FePd6Ni2 (Fmmm)

The starting structure is a calculated one from the Alexandria database (agm003486407).

Method
VASP relaxed the cell in PBEsol, with PBE PAW potentials (Fe, Ni, Pd), a 500 eV cutoff, Gaussian smearing of 0.1 eV. That geometry also served for r2SCAN (VASP). A copy was also relaxed with the machine-learned potential PET-OMat-S.

Computing times, on virtual CPUs of a shared Intel Xeon server
Method | k-points | One run
PBEsol (VASP) | 8×8×8 | not given
r2SCAN (VASP) | 8×8×8 | not given
PET-OMat-S | n/a | under 1 s on 1 CPU
PBEsol+DMFT (w2dynamics) | 10×10×10 | 21 min on 16 CPUs
One run is the wall time to compute the 9-atom cell from scratch, at fixed geometry with those k-points, plus any analysis of its bands, orbitals and charges, which differs between methods. DMFT's k-points and times are for primitive cells, which can have fewer atoms, and one run covers its bands and all the iterations of its loop.

The density of states is a broadened average over interpolated bands, and can be 20% or more from the value at the Fermi level itself. The spins were started parallel, and another order may lie lower.

Structure
Orthorhombic, Fmmm (No. 69), with a = 3.821 Å, b = 11.015 Å, c = 11.446 Å
Fe 4a (0, 0, 0)
Ni 8i (0, 0, 0.3346)
Pd 8h (0, 0.3417, 0), 16m (0, 0.1577, 0.1669)

Properties
Property | Method and value
Formation energy (eV/atom) | PBEsol gives −0.057, PET-OMat-S gives −0.075
Spin moment per atom (μB) | PBEsol gives 0.73, r2SCAN gives 0.78
Volume per atom (Å³) | PBEsol gives 13.38, PET-OMat-S gives 14.00
Bulk modulus (GPa) | PET-OMat-S gives 141
Density of states at E_F (states/eV per atom) | PBEsol gives 0.90, r2SCAN gives 0.66

It has no band gap in PBEsol, and the states at the Fermi level are mainly Pd d and Ni d. Dynamical mean-field theory (PBEsol+DMFT in w2dynamics; U = 6.6 eV and J = 0.82 eV on Fe d; U = 8.5 eV and J = 0.93 eV on Ni d; U = 5.1 eV and J = 0.7 eV on Pd d) describes the paramagnet at 600 K. Such results depend on U and J. The paramagnet is a bad metal, in which d electrons of Fe scatter too strongly to form quasiparticles, so it has no mass enhancement. It has unscreened d moments of up to 3.0 μB.

Stability
At 0 K, PET-OMat-S finds no imaginary vibration in a supercell of 72 atoms.